Trigonal W4Ru from first principles

W4Ru was derived from V4Ru (R-3m) by replacing V by W.

Method
r2SCAN: meta-GGA DFT (our DFT code), gave the structure
HSE06: hybrid DFT (our DFT code), relaxed for itself

Computing times, on virtual CPUs of a shared AMD EPYC server
Method | k-points | One run
r2SCAN (our DFT code) | 10×10×10 | 35 s on 1 CPU
TPSS (VASP) | 10×10×10 | not given
mBEEF (VASP) | 10×10×10 | not given
HSE06 (our DFT code) | 8×8×8 | 33 s on 4 CPUs
HISS (our DFT code) | 8×8×8 | 36 s on 4 CPUs
One run is the wall time to compute the 5-atom cell from scratch, at fixed geometry with those k-points, plus any analysis of its bands, orbitals and charges, which differs between methods.

The plasma energy is the unscreened one, from the bands' slopes on the Fermi surface, which was sampled on a fine grid of its own, and not on the k-mesh. It is not the plasmon's energy, which is shifted by transitions between bands. Among metals that have been measured, Drude fits to optical data mostly come within 10% of such values for simple and noble metals. They are up to about 40% lower for transition metals and their compounds, and lower still for strongly correlated ones. The mean over directions is a root mean square. Spin-orbit coupling can matter with W: in tests on metals with 5d elements, it lowered the plasma energy by 5% typically and 17% at most. The resistivity is only the part that phonons cause in a perfect, ordered crystal, by the Boltzmann equation with harmonic phonons and no thermal expansion. In tests, half of 74 compounds measured 1.1 to 2 times r2SCAN's value, or 1.2 to 2.1 times PBEsol's, in part from their defects. A quarter measured more, carbides often several times as much, and a few about a third less than was computed. Spin-orbit coupling is left out, and can matter with W: in tests with Ta, W, Re, Ir and Pt, leaving it out put the resistivity 4 to 36% low. With a mean free path under about 3 nm a real metal's resistivity begins to saturate. That is left out, and may be why PBEsol puts titanium's and vanadium's about 25% high. Vanadium's is 60% high in r2SCAN, which makes its coupling too strong. The mean over directions is the inverse of the mean conductivity, and is near a polycrystal's value. HSE06 tends to make a metal's bands too wide and its moments too large, so a GGA is often nearer to measurement.

Structure
Trigonal, R-3m (No. 166, hexagonal axes), with a = 4.449 Å, c = 13.598 Å
W 6c (0, 0, 0.2038), 6c (0, 0, 0.4031)
Ru 3a (0, 0, 0)

Properties
Method | Formation energy (eV/atom) | Volume per atom (Å³) | Resistivity from phonons at 300 K (mean over directions), in μΩ cm | Drude plasma energy (mean over directions), in eV
r2SCAN | 0.162 | 15.54 | 36.1 | 6.30
HSE06 | 0.172 | 15.41 | n/a | n/a

It has no band gap in r2SCAN, and the states at the Fermi level are mainly W d and Ru d. It has none in HSE06 or HISS either.

Stability
At 0 K, r2SCAN finds no imaginary vibration in a supercell of 320 atoms. In r2SCAN it is unstable against its elements.